Relaxed structures: MgRuGa

In MgRuGa, every Ga atom was replaced by Al or In. Each began in the structure of MgRuGa, and the atoms and the lattice relaxed within its symmetry.

MgRuGa (Amm2), relaxed in PBEsol (our DFT code):
{"group": "Amm2", "cell": {"a": 4.187, "b": 3.204, "c": 13.092}, "sites": [["Ga", "2a", 0, 0, 0.3306], ["Ga", "2b", 0.5, 0, 0.1292], ["Mg", "2a", 0, 0, 0.9998], ["Mg", "2b", 0.5, 0, 0.8105], ["Ru", "2a", 0, 0, 0.6727], ["Ru", "2b", 0.5, 0, 0.4741]]}

MgRuGa (Amm2), relaxed in vdW-DF3-opt1 (Quantum ESPRESSO):
{"group": "Amm2", "cell": {"a": 4.181, "b": 3.212, "c": 13.116}, "sites": [["Ga", "2a", 0, 0, 0.3314], ["Ga", "2b", 0.5, 0, 0.129], ["Mg", "2a", 0, 0, 0.0001], ["Mg", "2b", 0.5, 0, 0.8102], ["Ru", "2a", 0, 0, 0.6729], ["Ru", "2b", 0.5, 0, 0.4734]]}

MgRuGa (Amm2), relaxed in vdW-DF-cx (VASP):
{"group": "Amm2", "cell": {"a": 4.191, "b": 3.215, "c": 13.114}, "sites": [["Ga", "2a", 0, 0, 0.3308], ["Ga", "2b", 0.5, 0, 0.1293], ["Mg", "2a", 0, 0, 0.9998], ["Mg", "2b", 0.5, 0, 0.8104], ["Ru", "2a", 0, 0, 0.6725], ["Ru", "2b", 0.5, 0, 0.474]]}

MgRuGa (Amm2), relaxed in r2SCAN+D3(BJ)-ATM (our DFT code):
{"group": "Amm2", "cell": {"a": 4.17, "b": 3.218, "c": 13.078}, "sites": [["Ga", "2a", 0, 0, 0.3307], ["Ga", "2b", 0.5, 0, 0.1294], ["Mg", "2a", 0, 0, 0.9994], ["Mg", "2b", 0.5, 0, 0.811], ["Ru", "2a", 0, 0, 0.6725], ["Ru", "2b", 0.5, 0, 0.474]]}

MgRuGa (Amm2), relaxed in HSE06 (our DFT code):
{"group": "Amm2", "cell": {"a": 4.182, "b": 3.221, "c": 13.1}, "sites": [["Ga", "2a", 0, 0, 0.3296], ["Ga", "2b", 0.5, 0, 0.1296], ["Mg", "2a", 0, 0, 0.9994], ["Mg", "2b", 0.5, 0, 0.8119], ["Ru", "2a", 0, 0, 0.6722], ["Ru", "2b", 0.5, 0, 0.4743]]}

MgRuGa (Amm2), relaxed in HISS (our DFT code):
{"group": "Amm2", "cell": {"a": 4.156, "b": 3.211, "c": 13.042}, "sites": [["Ga", "2a", 0, 0, 0.329], ["Ga", "2b", 0.5, 0, 0.13], ["Mg", "2a", 0, 0, 0.999], ["Mg", "2b", 0.5, 0, 0.8125], ["Ru", "2a", 0, 0, 0.6715], ["Ru", "2b", 0.5, 0, 0.475]]}

MgRuAl (Amm2), relaxed in PBEsol (our DFT code):
{"group": "Amm2", "cell": {"a": 4.246, "b": 3.199, "c": 13.05}, "sites": [["Al", "2a", 0, 0, 0.3252], ["Al", "2b", 0.5, 0, 0.1304], ["Mg", "2a", 0, 0, 0], ["Mg", "2b", 0.5, 0, 0.8135], ["Ru", "2a", 0, 0, 0.6726], ["Ru", "2b", 0.5, 0, 0.4752]]}

MgRuAl (Amm2), relaxed in vdW-DF3-opt1 (Quantum ESPRESSO):
{"group": "Amm2", "cell": {"a": 4.241, "b": 3.206, "c": 13.07}, "sites": [["Al", "2a", 0, 0, 0.326], ["Al", "2b", 0.5, 0, 0.13], ["Mg", "2a", 0, 0, 0.0002], ["Mg", "2b", 0.5, 0, 0.8131], ["Ru", "2a", 0, 0, 0.6731], ["Ru", "2b", 0.5, 0, 0.4744]]}

MgRuAl (Amm2), relaxed in vdW-DF-cx (VASP):
{"group": "Amm2", "cell": {"a": 4.254, "b": 3.214, "c": 13.083}, "sites": [["Al", "2a", 0, 0, 0.3255], ["Al", "2b", 0.5, 0, 0.1305], ["Mg", "2a", 0, 0, 0.9999], ["Mg", "2b", 0.5, 0, 0.8135], ["Ru", "2a", 0, 0, 0.6726], ["Ru", "2b", 0.5, 0, 0.475]]}

MgRuAl (Amm2), relaxed in r2SCAN+D3(BJ)-ATM (our DFT code):
{"group": "Amm2", "cell": {"a": 4.227, "b": 3.21, "c": 13.004}, "sites": [["Al", "2a", 0, 0, 0.3248], ["Al", "2b", 0.5, 0, 0.131], ["Mg", "2a", 0, 0, 0.9992], ["Mg", "2b", 0.5, 0, 0.8141], ["Ru", "2a", 0, 0, 0.6722], ["Ru", "2b", 0.5, 0, 0.4755]]}

MgRuAl (Amm2), relaxed in HSE06 (our DFT code):
{"group": "Amm2", "cell": {"a": 4.23, "b": 3.213, "c": 13.023}, "sites": [["Al", "2a", 0, 0, 0.6769], ["Al", "2b", 0.5, 0, 0.8693], ["Mg", "2a", 0, 0, 0.001], ["Mg", "2b", 0.5, 0, 0.1845], ["Ru", "2a", 0, 0, 0.3279], ["Ru", "2b", 0.5, 0, 0.5235]]}

MgRuAl (Amm2), relaxed in HISS (our DFT code):
{"group": "Amm2", "cell": {"a": 4.21, "b": 3.208, "c": 12.976}, "sites": [["Al", "2a", 0, 0, 0.3214], ["Al", "2b", 0.5, 0, 0.1313], ["Mg", "2a", 0, 0, 0.9984], ["Mg", "2b", 0.5, 0, 0.8169], ["Ru", "2a", 0, 0, 0.6712], ["Ru", "2b", 0.5, 0, 0.4778]]}

MgRuIn (Amm2), relaxed in PBEsol (our DFT code):
{"group": "Amm2", "cell": {"a": 4.404, "b": 3.332, "c": 13.723}, "sites": [["In", "2a", 0, 0, 0.3314], ["In", "2b", 0.5, 0, 0.1313], ["Mg", "2a", 0, 0, 0.0027], ["Mg", "2b", 0.5, 0, 0.8132], ["Ru", "2a", 0, 0, 0.6694], ["Ru", "2b", 0.5, 0, 0.469]]}

MgRuIn (Amm2), relaxed in vdW-DF3-opt1 (Quantum ESPRESSO):
{"group": "Amm2", "cell": {"a": 4.402, "b": 3.342, "c": 13.743}, "sites": [["In", "2a", 0, 0, 0.3317], ["In", "2b", 0.5, 0, 0.1311], ["Mg", "2a", 0, 0, 0.0029], ["Mg", "2b", 0.5, 0, 0.8131], ["Ru", "2a", 0, 0, 0.6695], ["Ru", "2b", 0.5, 0, 0.4686]]}

MgRuIn (Amm2), relaxed in vdW-DF-cx (VASP):
{"group": "Amm2", "cell": {"a": 4.409, "b": 3.347, "c": 13.745}, "sites": [["In", "2a", 0, 0, 0.3314], ["In", "2b", 0.5, 0, 0.1314], ["Mg", "2a", 0, 0, 0.0026], ["Mg", "2b", 0.5, 0, 0.8132], ["Ru", "2a", 0, 0, 0.6692], ["Ru", "2b", 0.5, 0, 0.4691]]}

MgRuIn (Amm2), relaxed in r2SCAN+D3(BJ)-ATM (our DFT code):
{"group": "Amm2", "cell": {"a": 4.391, "b": 3.36, "c": 13.692}, "sites": [["In", "2a", 0, 0, 0.3305], ["In", "2b", 0.5, 0, 0.1319], ["Mg", "2a", 0, 0, 0.0018], ["Mg", "2b", 0.5, 0, 0.8148], ["Ru", "2a", 0, 0, 0.6685], ["Ru", "2b", 0.5, 0, 0.4694]]}

MgRuIn (Amm2), relaxed in HSE06 (our DFT code):
{"group": "Amm2", "cell": {"a": 4.397, "b": 3.361, "c": 13.711}, "sites": [["In", "2a", 0, 0, 0.3296], ["In", "2b", 0.5, 0, 0.132], ["Mg", "2a", 0, 0, 0.0018], ["Mg", "2b", 0.5, 0, 0.816], ["Ru", "2a", 0, 0, 0.668], ["Ru", "2b", 0.5, 0, 0.4696]]}

MgRuIn (Amm2), relaxed in HISS (our DFT code):
{"group": "Amm2", "cell": {"a": 4.373, "b": 3.357, "c": 13.647}, "sites": [["In", "2a", 0, 0, 0.6714], ["In", "2b", 0.5, 0, 0.8674], ["Mg", "2a", 0, 0, 0.9987], ["Mg", "2b", 0.5, 0, 0.1829], ["Ru", "2a", 0, 0, 0.3332], ["Ru", "2b", 0.5, 0, 0.5296]]}

MgRuAl (Amm2), held on the lattice of MgRuGa, relaxed in r2SCAN (our DFT code):
{"group": "Amm2", "cell": {"a": 4.19, "b": 3.222, "c": 13.13}, "sites": [["Al", "2a", 0, 0, 0.6749], ["Al", "2b", 0.5, 0, 0.8689], ["Mg", "2a", 0, 0, 0.0009], ["Mg", "2b", 0.5, 0, 0.186], ["Ru", "2a", 0, 0, 0.3276], ["Ru", "2b", 0.5, 0, 0.5248]]}

MgRuAl (Amm2), held on the lattice of MgRuGa, relaxed in PBEsol (our DFT code):
{"group": "Amm2", "cell": {"a": 4.187, "b": 3.204, "c": 13.092}, "sites": [["Al", "2a", 0, 0, 0.6741], ["Al", "2b", 0.5, 0, 0.8693], ["Mg", "2a", 0, 0, 0.0002], ["Mg", "2b", 0.5, 0, 0.1867], ["Ru", "2a", 0, 0, 0.3273], ["Ru", "2b", 0.5, 0, 0.5254]]}

MgRuAl (Amm2), held on the lattice of MgRuGa, relaxed in vdW-DF3-opt1 (Quantum ESPRESSO):
{"group": "Amm2", "cell": {"a": 4.181, "b": 3.212, "c": 13.116}, "sites": [["Al", "2a", 0, 0, 0.3266], ["Al", "2b", 0.5, 0, 0.1303], ["Mg", "2a", 0, 0, 0.9999], ["Mg", "2b", 0.5, 0, 0.813], ["Ru", "2a", 0, 0, 0.6732], ["Ru", "2b", 0.5, 0, 0.4739]]}

MgRuAl (Amm2), held on the lattice of MgRuGa, relaxed in vdW-DF-cx (VASP):
{"group": "Amm2", "cell": {"a": 4.191, "b": 3.215, "c": 13.114}, "sites": [["Al", "2a", 0, 0, 0.3262], ["Al", "2b", 0.5, 0, 0.1308], ["Mg", "2a", 0, 0, 0.9997], ["Mg", "2b", 0.5, 0, 0.8132], ["Ru", "2a", 0, 0, 0.6726], ["Ru", "2b", 0.5, 0, 0.4744]]}

MgRuAl (Amm2), held on the lattice of MgRuGa, relaxed in r2SCAN+D3(BJ)-ATM (our DFT code):
{"group": "Amm2", "cell": {"a": 4.171, "b": 3.217, "c": 13.079}, "sites": [["Al", "2a", 0, 0, 0.3254], ["Al", "2b", 0.5, 0, 0.1312], ["Mg", "2a", 0, 0, 0.999], ["Mg", "2b", 0.5, 0, 0.814], ["Ru", "2a", 0, 0, 0.6723], ["Ru", "2b", 0.5, 0, 0.475]]}

MgRuAl (Amm2), held on the lattice of MgRuGa, relaxed in HSE06 (our DFT code):
{"group": "Amm2", "cell": {"a": 4.182, "b": 3.22, "c": 13.1}, "sites": [["Al", "2a", 0, 0, 0.3237], ["Al", "2b", 0.5, 0, 0.1308], ["Mg", "2a", 0, 0, 0.9988], ["Mg", "2b", 0.5, 0, 0.8153], ["Ru", "2a", 0, 0, 0.6724], ["Ru", "2b", 0.5, 0, 0.4759]]}

MgRuAl (Amm2), held on the lattice of MgRuGa, relaxed in HISS (our DFT code):
{"group": "Amm2", "cell": {"a": 4.155, "b": 3.213, "c": 13.039}, "sites": [["Al", "2a", 0, 0, 0.3221], ["Al", "2b", 0.5, 0, 0.1314], ["Mg", "2a", 0, 0, 0.9982], ["Mg", "2b", 0.5, 0, 0.8166], ["Ru", "2a", 0, 0, 0.6714], ["Ru", "2b", 0.5, 0, 0.4771]]}
